Ni2ZnGe (P4/mmm)

Ni2ZnGe was built from Pd2ZnGe (P4/mmm; itself made from PdIn by substitution) by replacing Pd by Ni.

Structure relaxed by PBEsol in the program GPAW. Relaxed separately: the machine-learned potential MACE-MPA-0 and PBE (VASP).

Computing times, on virtual CPUs of a shared server
Method | k-points | One run
PBEsol (GPAW) | 12×12×6 | 13 min on 2 CPUs
PBE (VASP) | 12×12×6 | not given
r2SCAN (VASP) | 12×12×6 | not given
MACE-MPA-0 | n/a | under 1 s on 1 CPU
One run is the wall time to compute the 4-atom cell from scratch, at fixed geometry with those k-points, plus any analysis of its bands, orbitals and charges, which differs between methods.

The density of states is a broadened average over interpolated bands, and can be 20% or more from the value at the Fermi level itself. The properties listed below are for a state with no moment on Ni. The Fermi velocity is from interpolated bands, which at times puts it 10 to 20% too low.

{"space_group": "P4/mmm (No. 123)", "abc_angstrom": [2.922, 2.922, 5.575], "angles": [90, 90, 90], "sites": [["Zn", "1b", 0, 0, 0.5], ["Ge", "1a", 0, 0, 0], ["Ni", "2h", 0.5, 0.5, 0.2393]]}

Property | Method and value
Formation energy (eV/atom) | PBEsol gives −0.249, MACE-MPA-0 gives −0.188, PBE gives −0.201
Volume per atom (Å³) | PBEsol gives 11.90, MACE-MPA-0 gives 12.37, PBE gives 12.51
Bulk modulus (GPa) | MACE-MPA-0 gives 127
Density of states at E_F (states/eV per atom) | PBEsol gives 0.53, PBE gives 0.55
Highest phonon at Γ (cm⁻¹) | PBEsol gives 220, MACE-MPA-0 gives 180
Mean Fermi velocity (10⁵ m/s) | PBEsol gives 5.4, PBE gives 5.2

It has no band gap in PBEsol, and the states at the Fermi level are mainly Ni d.

At 0 K, PBEsol finds no imaginary vibration at the zone centre.